Monoclinic AlIn3Se4 from first principles

This crystal was modelled from InSe (R3m) by replacing 25% of the In by Al in an ordered pattern.

How was it computed?
r2SCAN+D3(BJ): meta-GGA DFT (VASP), gave the structure
HSE06+D3(BJ): hybrid DFT (VASP), at the r2SCAN+D3(BJ) geometry
rev-vdW-DF2: plane-wave DFT (VASP), relaxed for itself

Computing times, on virtual CPUs of a shared Intel Xeon server
Method | k-points | One run
r2SCAN+D3(BJ) (VASP) | 7×4×7 | 4.6 min on 2 CPUs
rev-vdW-DF2 (VASP) | 7×4×7 | 3.4 min on 2 CPUs
HSE06+D3(BJ) (VASP) | 4×2×4 | 7.8 min on 8 CPUs
One run is the wall time to compute the 8-atom cell from scratch, at fixed geometry with those k-points, plus any analysis of its bands, orbitals and charges, which differs between methods.

Where are the atoms?
The crystal is monoclinic (Cm). Its primitive cell in POSCAR format:
AlIn3Se4
1.0
1.9691 -3.4106 0
5.9266 3.4217 -0.0083
-1.9808 1.1301 8.4043
Se Al In
4 1 3
Direct
0.5677 0.867 0.1354
0.0745 0.3466 0.149
0.7591 0.2419 0.5183
0.2644 0.7653 0.5288
0.0088 0.0085 0.0176
0.4952 0.4918 0.9905
0.8488 0.951 0.6977
0.3305 0.4443 0.661

What is known of its stability?
At 0 K, rev-vdW-DF2 finds no imaginary vibration at the zone centre.

What does the calculation predict?
Band gap (eV): r2SCAN+D3(BJ) gives 1.16, HSE06+D3(BJ) gives 1.50, rev-vdW-DF2 gives 0.49
Formation energy (eV/atom): r2SCAN+D3(BJ) gives −0.699, rev-vdW-DF2 gives −0.543
Volume per atom (Å³): r2SCAN+D3(BJ) gives 28.31, rev-vdW-DF2 gives 28.59
Bulk modulus (GPa): r2SCAN+D3(BJ) gives 27, rev-vdW-DF2 gives 26
Harmonic-mean electron mass (m_e): r2SCAN+D3(BJ) gives 0.154

In r2SCAN+D3(BJ) the gap is direct in this ordered cell; the valence edge is mainly Se p.